Relaxed structures: Hf4SnS3Se7

The amount of P in Hf4SnS3Se7 was varied, by putting it in place of one Se atom (site 1 of 7) in cells of 45 and 15 atoms. In each cell the atoms and the lattice relaxed.

Hf4SnS3Se7 (P3m1), relaxed in HSE06+D3(BJ):
{"group": "P3m1", "cell": {"a": 3.688, "c": 29.451}, "sites": [["Hf", "1a", 0, 0, 0.1957], ["Hf", "1a", 0, 0, 0.3998], ["Hf", "1a", 0, 0, 0.6041], ["Hf", "1a", 0, 0, 0.9994], ["S", "1b", "1/3", "2/3", 0.651], ["S", "1b", "1/3", "2/3", 0.8512], ["S", "1c", "2/3", "1/3", 0.1489], ["Se", "1b", "1/3", "2/3", 0.053], ["Se", "1b", "1/3", "2/3", 0.2499], ["Se", "1b", "1/3", "2/3", 0.4534], ["Se", "1c", "2/3", "1/3", 0.3464], ["Se", "1c", "2/3", "1/3", 0.55], ["Se", "1c", "2/3", "1/3", 0.7487], ["Se", "1c", "2/3", "1/3", 0.946], ["Sn", "1a", 0, 0, 0.8026]]}

P substituting for Se (site 1 of 7) in Hf4SnS3Se7 (P3m1), 4.76% P, relaxed in r2SCAN+D3(BJ):
{"group": "P31m", "cell": {"a": 6.448, "c": 30.302}, "sites": [["Hf", "3c", 0, 0.3254, 0.9974], ["Hf", "3c", 0, 0.3332, 0.193], ["Hf", "3c", 0, 0.3333, 0.6054], ["Hf", "3c", 0, 0.3333, 0.399], ["P", "1a", 0, 0, 0.9503], ["S", "1a", 0, 0, 0.1479], ["S", "2b", "1/3", "2/3", 0.1479], ["S", "3c", 0, 0.6666, 0.6506], ["S", "3c", 0, 0.6676, 0.8536], ["Se", "1a", 0, 0, 0.3473], ["Se", "1a", 0, 0, 0.5529], ["Se", "1a", 0, 0, 0.7529], ["Se", "2b", "1/3", "2/3", 0.3473], ["Se", "2b", "1/3", "2/3", 0.5529], ["Se", "2b", "1/3", "2/3", 0.753], ["Se", "2b", "1/3", "2/3", 0.9465], ["Se", "3c", 0, 0.6634, 0.0498], ["Se", "3c", 0, 0.6666, 0.2455], ["Se", "3c", 0, 0.6667, 0.4508], ["Sn", "3c", 0, 0.3332, 0.8059]]}

P substituting for Se (site 1 of 7) in Hf4SnS3Se7 (P3m1), 4.76% P, relaxed in rVV10:
{"group": "P31m", "cell": {"a": 6.536, "c": 30.242}, "sites": [["Hf", "3c", 0, 0.324, 0.9971], ["Hf", "3c", 0, 0.3332, 0.1929], ["Hf", "3c", 0, 0.3333, 0.3992], ["Hf", "3c", 0, 0.3333, 0.6057], ["P", "1a", 0, 0, 0.9493], ["S", "1a", 0, 0, 0.1475], ["S", "2b", "1/3", "2/3", 0.1475], ["S", "3c", 0, 0.6666, 0.6512], ["S", "3c", 0, 0.6679, 0.8551], ["Se", "1a", 0, 0, 0.3464], ["Se", "1a", 0, 0, 0.552], ["Se", "1a", 0, 0, 0.7512], ["Se", "2b", "1/3", "2/3", 0.3464], ["Se", "2b", "1/3", "2/3", 0.552], ["Se", "2b", "1/3", "2/3", 0.7513], ["Se", "2b", "1/3", "2/3", 0.9454], ["Se", "3c", 0, 0.6627, 0.0506], ["Se", "3c", 0, 0.6666, 0.2466], ["Se", "3c", 0, 0.6667, 0.452], ["Sn", "3c", 0, 0.3332, 0.8059]]}

P substituting for Se (site 1 of 7) in Hf4SnS3Se7 (P3m1), 4.76% P, relaxed in HSE06+D3(BJ):
{"group": "P31m", "cell": {"a": 6.37, "c": 29.241}, "sites": [["Hf", "3c", 0, 0.3251, 0.9969], ["Hf", "3c", 0, 0.3332, 0.1935], ["Hf", "3c", 0, 0.3333, 0.6054], ["Hf", "3c", 0, 0.3333, 0.3993], ["P", "1a", 0, 0, 0.9471], ["S", "1a", 0, 0, 0.1463], ["S", "2b", "1/3", "2/3", 0.1463], ["S", "3c", 0, 0.6666, 0.6528], ["S", "3c", 0, 0.668, 0.8547], ["Se", "1a", 0, 0, 0.3452], ["Se", "1a", 0, 0, 0.5506], ["Se", "1a", 0, 0, 0.7511], ["Se", "2b", "1/3", "2/3", 0.3453], ["Se", "2b", "1/3", "2/3", 0.5506], ["Se", "2b", "1/3", "2/3", 0.7512], ["Se", "2b", "1/3", "2/3", 0.9439], ["Se", "3c", 0, 0.6627, 0.0517], ["Se", "3c", 0, 0.6666, 0.2483], ["Se", "3c", 0, 0.6667, 0.4534], ["Sn", "3c", 0, 0.3332, 0.8057]]}

P substituting for Se (site 1 of 7) in Hf4SnS3Se7 (P3m1), 14.3% P, spin-polarized, relaxed in r2SCAN+D3(BJ):
15
Lattice="3.7182 0 0 -1.8591 -3.2201 0 0 0 -30.0487" pbc="T T T"
Hf 0 0 -29.863
P 1.859 -1.073 -28.434
S 0 -2.147 -25.765
Sn 0 0 -24.313
Se 1.859 -1.073 -22.71
S 0 -2.147 -19.614
Hf 0 0 -18.244
Se 1.859 -1.073 -16.65
Se 0 -2.147 -13.558
Hf 0 0 -11.989
Se 1.859 -1.073 -10.417
Se 0 -2.147 -7.331
Hf 0 0 -5.74
S 1.859 -1.073 -4.368
Se 0 -2.147 -1.394

P substituting for Se (site 1 of 7) in Hf4SnS3Se7 (P3m1), 14.3% P, spin-polarized, relaxed in rVV10:
15
Lattice="3.7701 0 0 -1.8851 -3.265 0 0 0 -30.0049" pbc="T T T"
Hf 0 0 -29.818
P 1.885 -1.088 -28.382
S 0 -2.177 -25.761
Sn 0 0 -24.264
Se 1.885 -1.088 -22.611
S 0 -2.177 -19.594
Hf 0 0 -18.217
Se 1.885 -1.088 -16.592
Se 0 -2.177 -13.571
Hf 0 0 -11.975
Se 1.885 -1.088 -10.376
Se 0 -2.177 -7.359
Hf 0 0 -5.737
S 1.885 -1.088 -4.357
Se 0 -2.177 -1.427
